Relaxed structures: V3W5

Films of V3W5 with (110) faces were cut to different thicknesses. Each has the bulk's composition, and bare surfaces. The in-plane lattice was held at the bulk's, and all atoms relaxed.

The (110) surface of V3W5 (P4/mmm), 4.4 Å film, relaxed in r2SCAN:
16
Lattice="12.3517 0 0 0 4.3786 0 0 0 15.1777" pbc="T T F"
W 1.538 0 6.554
V 4.648 0 6.595
V 7.704 0 6.595
W 10.813 0 6.554
V 0 2.189 6.593
W 3.095 2.189 6.562
W 6.176 2.189 6.588
W 9.257 2.189 6.562
V 0 0 8.585
W 3.095 0 8.615
W 6.176 0 8.59
W 9.257 0 8.615
W 1.538 2.189 8.624
V 4.648 2.189 8.582
V 7.704 2.189 8.582
W 10.813 2.189 8.624

The (110) surface of V3W5 (P4/mmm), 4.4 Å film, relaxed in PBEsol:
16
Lattice="12.2942 0 0 0 4.3554 0 0 0 15.1777" pbc="T T F"
W 1.527 0 6.561
V 4.623 0 6.609
V 7.672 0 6.609
W 10.767 0 6.561
V 0 2.178 6.602
W 3.083 2.178 6.57
W 6.147 2.178 6.6
W 9.211 2.178 6.57
V 0 0 8.575
W 3.083 0 8.607
W 6.147 0 8.578
W 9.211 0 8.607
W 1.527 2.178 8.616
V 4.623 2.178 8.569
V 7.672 2.178 8.569
W 10.767 2.178 8.616

The (110) surface of V3W5 (P4/mmm), 6.5 Å film, relaxed in r2SCAN:
24
Lattice="12.3517 0 0 0 4.3786 0 0 0 17.3554" pbc="T T F"
W 1.54 0 6.514
W 10.812 0 6.514
W 3.112 2.189 6.525
W 6.176 2.189 6.534
W 9.24 2.189 6.525
V 4.66 0 6.566
V 7.692 0 6.566
V 0 2.189 6.554
V 0 0 8.678
W 3.103 0 8.678
W 6.176 0 8.678
W 9.249 0 8.678
W 1.536 2.189 8.678
V 4.651 2.189 8.678
V 7.701 2.189 8.678
W 10.816 2.189 8.678
W 1.54 0 10.841
V 4.66 0 10.79
V 7.692 0 10.79
W 10.812 0 10.841
V 0 2.189 10.802
W 3.112 2.189 10.831
W 6.176 2.189 10.821
W 9.24 2.189 10.831

The (110) surface of V3W5 (P4/mmm), 6.5 Å film, relaxed in PBEsol:
24
Lattice="12.2942 0 0 0 4.3554 0 0 0 17.3554" pbc="T T F"
W 1.529 0 6.528
W 10.765 0 6.528
W 3.098 2.178 6.539
W 9.196 2.178 6.539
V 4.639 0 6.583
V 7.656 0 6.583
V 0 2.178 6.569
W 6.147 2.178 6.551
V 0 0 8.678
W 3.094 0 8.678
W 6.147 0 8.678
W 9.201 0 8.678
W 1.525 2.178 8.678
V 4.63 2.178 8.678
V 7.665 2.178 8.678
W 10.769 2.178 8.678
W 1.529 0 10.827
V 4.639 0 10.773
V 7.656 0 10.773
W 10.765 0 10.827
V 0 2.178 10.786
W 3.098 2.178 10.816
W 6.147 2.178 10.805
W 9.196 2.178 10.816

The (110) surface of V3W5 (P4/mmm), 8.7 Å film, relaxed in r2SCAN:
32
Lattice="12.3517 0 0 0 4.3786 0 0 0 19.533" pbc="T T F"
W 1.537 0 6.509
W 10.815 0 6.509
W 3.107 2.189 6.523
W 6.176 2.189 6.547
W 9.245 2.189 6.523
V 4.653 0 6.586
V 7.699 0 6.586
V 0 2.189 6.567
V 0 0 8.653
W 3.109 0 8.663
W 6.176 0 8.681
W 9.243 0 8.663
W 1.532 2.189 8.663
V 4.652 2.189 8.665
V 7.7 2.189 8.665
W 10.82 2.189 8.663
W 1.532 0 10.87
V 4.652 0 10.868
V 7.7 0 10.868
W 10.82 0 10.87
V 0 2.189 10.88
W 3.109 2.189 10.87
W 6.176 2.189 10.852
W 9.243 2.189 10.87
V 4.653 2.189 12.947
V 7.699 2.189 12.947
V 0 0 12.966
W 3.107 0 13.01
W 6.176 0 12.986
W 9.245 0 13.01
W 1.537 2.189 13.024
W 10.815 2.189 13.024

The (110) surface of V3W5 (P4/mmm), 8.7 Å film, relaxed in PBEsol:
32
Lattice="12.2942 0 0 0 4.3554 0 0 0 19.533" pbc="T T F"
W 1.527 0 6.53
W 10.767 0 6.53
W 3.096 2.178 6.544
W 9.198 2.178 6.544
V 4.631 0 6.608
V 7.663 0 6.608
V 0 2.178 6.587
W 6.147 2.178 6.569
V 0 0 8.659
W 3.098 0 8.671
W 6.147 0 8.69
W 9.196 0 8.671
W 1.522 2.178 8.671
V 4.631 2.178 8.671
V 7.663 2.178 8.671
W 10.772 2.178 8.671
W 6.147 2.178 10.843
W 1.522 0 10.862
V 4.631 0 10.862
V 7.663 0 10.862
W 10.772 0 10.862
V 0 2.178 10.874
W 3.098 2.178 10.862
W 9.196 2.178 10.862
V 0 0 12.947
V 4.631 2.178 12.925
V 7.663 2.178 12.925
W 3.096 0 12.989
W 6.147 0 12.964
W 9.198 0 12.989
W 1.527 2.178 13.003
W 10.767 2.178 13.003

The (110) surface of V3W5 (P4/mmm), 10.9 Å film, relaxed in r2SCAN:
40
Lattice="12.3517 0 0 0 4.3786 0 0 0 21.7107" pbc="T T F"
W 1.539 0 6.493
W 10.813 0 6.493
W 3.109 2.189 6.509
W 6.176 2.189 6.532
W 9.243 2.189 6.509
V 4.657 0 6.574
V 7.695 0 6.574
V 0 2.189 6.553
V 0 0 8.649
W 3.107 0 8.654
W 6.176 0 8.679
W 9.245 0 8.654
W 1.534 2.189 8.653
V 4.652 2.189 8.666
V 7.7 2.189 8.666
W 10.818 2.189 8.653
W 1.529 0 10.855
V 4.654 0 10.855
V 7.697 0 10.855
W 10.822 0 10.855
V 0 2.189 10.855
W 3.115 2.189 10.855
W 6.176 2.189 10.855
W 9.237 2.189 10.855
W 6.176 0 13.032
V 4.652 2.189 13.045
V 7.7 2.189 13.045
V 0 0 13.062
W 3.107 0 13.057
W 9.245 0 13.057
W 1.534 2.189 13.057
W 10.818 2.189 13.057
V 4.657 0 15.137
V 7.695 0 15.137
W 1.539 0 15.218
W 10.813 0 15.218
V 0 2.189 15.158
W 3.109 2.189 15.202
W 6.176 2.189 15.179
W 9.243 2.189 15.202

The (110) surface of V3W5 (P4/mmm), 10.9 Å film, relaxed in PBEsol:
40
Lattice="12.2942 0 0 0 4.3554 0 0 0 21.7107" pbc="T T F"
W 1.53 0 6.523
W 10.764 0 6.523
W 3.098 2.178 6.539
W 9.196 2.178 6.539
V 4.635 0 6.604
V 7.659 0 6.604
V 0 2.178 6.58
W 6.147 2.178 6.565
V 0 0 8.662
W 3.097 0 8.669
W 6.147 0 8.694
W 9.197 0 8.669
W 1.524 2.178 8.669
V 4.631 2.178 8.68
V 7.663 2.178 8.68
W 10.77 2.178 8.669
W 1.519 0 10.855
V 4.633 0 10.855
V 7.661 0 10.855
W 10.775 0 10.855
V 0 2.178 10.855
W 3.104 2.178 10.855
W 6.147 2.178 10.855
W 9.19 2.178 10.855
V 0 0 13.049
W 3.097 0 13.041
W 6.147 0 13.016
W 9.197 0 13.041
W 1.524 2.178 13.041
V 4.631 2.178 13.031
V 7.663 2.178 13.031
W 10.77 2.178 13.041
V 4.635 0 15.107
V 7.659 0 15.107
V 0 2.178 15.13
W 6.147 2.178 15.145
W 1.53 0 15.188
W 10.764 0 15.188
W 3.098 2.178 15.172
W 9.196 2.178 15.172
